Relaxed structures: GaAl2AsSb2

Films of GaAl2AsSb2 with (010) faces were cut to different thicknesses. Each has the bulk's composition, and bare surfaces. Indices refer to the conventional cell of the ordered crystal (Imm2). The in-plane lattice was held at the bulk's, and all atoms relaxed.

GaAl2AsSb2 (Imm2), relaxed in r2SCAN (VASP):
{"group": "Imm2", "cell": {"a": 4.255, "b": 12.74, "c": 5.996}, "sites": [["Al", "4d", 0, 0.1567, 0.0114], ["As", "2a", 0, 0, 0.2518], ["Ga", "2b", 0, 0.5, 0.9791], ["Sb", "4d", 0, 0.3348, 0.2479]]}

The (010) surface of GaAl2AsSb2 (Imm2), 6.4 Å film, relaxed in r2SCAN (VASP):
6
Lattice="5.9963 0 0 0 4.2549 0 0 0 17.1986" pbc="T T F"
Sb 1.525 2.127 6.215
Al 0.159 0 6.978
As 4.296 0 8.599
Ga 2.83 2.127 8.599
Al 0.159 0 10.221
Sb 1.525 2.127 10.984

The (010) surface of GaAl2AsSb2 (Imm2), 6.4 Å film, relaxed in PBEsol (VASP):
6
Lattice="5.9825 0.0007 0 0.0005 4.2472 0 0 0 17.1986" pbc="T T F"
Sb 1.535 2.124 6.209
Al 0.174 0 7.012
As 4.261 0.001 8.599
Ga 2.791 2.124 8.599
Al 0.174 0 10.186
Sb 1.535 2.124 10.99

The (010) surface of GaAl2AsSb2 (Imm2), 12.7 Å film, relaxed in r2SCAN (VASP):
12
Lattice="5.9963 0 0 0 4.2549 0 0 0 23.5564" pbc="T T F"
Sb 1.577 2.127 6.217
Al 0.289 0 7.087
Ga 2.996 2.127 8.49
As 4.38 0 8.599
Al 5.82 0 10.62
Sb 1.428 2.127 10.658
Sb 4.426 0 12.898
Al 2.822 2.127 12.936
As 1.382 2.127 14.957
Ga 5.994 0 15.067
Al 3.287 2.127 16.469
Sb 4.575 0 17.339

The (010) surface of GaAl2AsSb2 (Imm2), 12.7 Å film, relaxed in PBEsol (VASP):
12
Lattice="5.9825 0.0007 0 0.0005 4.2472 0 0 0 23.5564" pbc="T T F"
Sb 1.58 2.123 6.224
Al 0.314 0 7.143
Ga 2.984 2.124 8.49
As 4.352 0.001 8.611
Al 5.799 0.001 10.626
Sb 1.423 2.124 10.65
Sb 4.414 0 12.907
Al 2.808 2.124 12.93
As 1.361 2.124 14.945
Ga 5.975 0.001 15.067
Al 3.306 2.124 16.414
Sb 4.571 0 17.333

The (010) surface of GaAl2AsSb2 (Imm2), 19.1 Å film, relaxed in r2SCAN (VASP):
18
Lattice="5.9963 0 0 0 4.2549 0 0 0 29.9143" pbc="T T F"
Sb 1.609 2.127 6.214
Al 0.319 0 7.079
Ga 3.023 2.127 8.491
As 4.408 0 8.587
Al 5.857 0 10.598
Sb 1.462 2.127 10.667
Sb 4.444 0 12.863
Al 2.862 2.127 12.949
Ga 0.07 0 14.957
As 1.431 2.127 14.957
Al 2.862 2.127 16.965
Sb 4.444 0 17.051
Sb 1.462 2.127 19.248
Al 5.857 0 19.316
As 4.408 0 21.327
Ga 3.023 2.127 21.423
Al 0.319 0 22.835
Sb 1.609 2.127 23.7

The (010) surface of GaAl2AsSb2 (Imm2), 19.1 Å film, relaxed in PBEsol (VASP):
18
Lattice="5.9825 0.0007 0 0.0005 4.2472 0 0 0 29.9143" pbc="T T F"
Sb 1.615 2.123 6.227
Al 0.343 0 7.134
Ga 3.009 2.124 8.5
As 4.38 0 8.601
Al 5.839 0.001 10.604
Sb 1.459 2.124 10.668
Sb 4.435 0 12.87
Al 2.853 2.124 12.949
Ga 0.071 0 14.957
As 1.42 2.124 14.957
Sb 4.435 0 17.044
Al 2.853 2.124 16.965
Sb 1.459 2.124 19.246
Al 5.839 0.001 19.31
As 4.38 0 21.313
Ga 3.009 2.124 21.415
Al 0.343 0 22.78
Sb 1.615 2.123 23.687
